Computed properties of Sc6CoZn5 (Immm)

This crystal was built from Sc6FeZn5 (Immm) by replacing Fe by Co.

VASP relaxed the cell in r2SCAN, with PBE PAW potentials (Sc_sv, Co, Zn), a 450 eV cutoff, Gaussian smearing of 0.1 eV. That geometry also served for SG4 (VASP). A copy was also relaxed with PBEsol (VASP) and the machine-learned potential PET-OMat-S.

Computing times, on virtual CPUs of a shared Intel Xeon server
Method | k-points | One run
r2SCAN (VASP) | 8×8×8 | 8 min on 16 CPUs
PBEsol (VASP) | 8×8×8 | 2.9 min on 12 CPUs
SG4 (VASP) | 8×8×8 | 6.7 min on 4 CPUs
PET-OMat-S | n/a | under 1 s on 1 CPU
One run is the wall time to compute the 12-atom cell from scratch, at fixed geometry with those k-points, plus any analysis of its bands, orbitals and charges, which differs between methods.

The properties listed below are for a state with no moment on Co. SG4 is a GGA for solids, built on the semiclassical atom's expansion to fourth order. The density of states is a broadened average over interpolated bands, and can be 20% or more from the value at the Fermi level itself.

Property | Method and value
Formation energy (eV/atom) | r2SCAN gives −0.391, PBEsol gives −0.381, PET-OMat-S gives −0.382
Volume per atom (Å³) | r2SCAN gives 17.86, PBEsol gives 17.37, PET-OMat-S gives 18.16
Bulk modulus (GPa) | PET-OMat-S gives 79
Density of states within 0.4 eV of E_F (states/eV per atom) | r2SCAN gives 0.62, PBEsol gives 0.71, SG4 gives 0.72

It has no band gap in r2SCAN.

At 0 K, PET-OMat-S finds no imaginary vibration in a supercell of 48 atoms.

The crystal is orthorhombic (Immm). Its primitive cell in extended XYZ format, in Å:
12
Lattice="0 -4.6427 0 -6.6541 0 0 3.327 2.3213 -6.939" pbc="T T T"
Sc -1.565 0 0
Sc -5.089 0 0
Sc -5.049 -2.321 -2.228
Sc 1.722 0 -4.711
Sc -1.605 -2.321 -2.228
Sc -1.722 0 -4.711
Co 0 -2.321 0
Zn -3.327 -2.321 0
Zn -3.327 -2.321 -4.533
Zn 0 0 -2.406
Zn -3.327 0 -2.311
Zn 0 -2.321 -4.628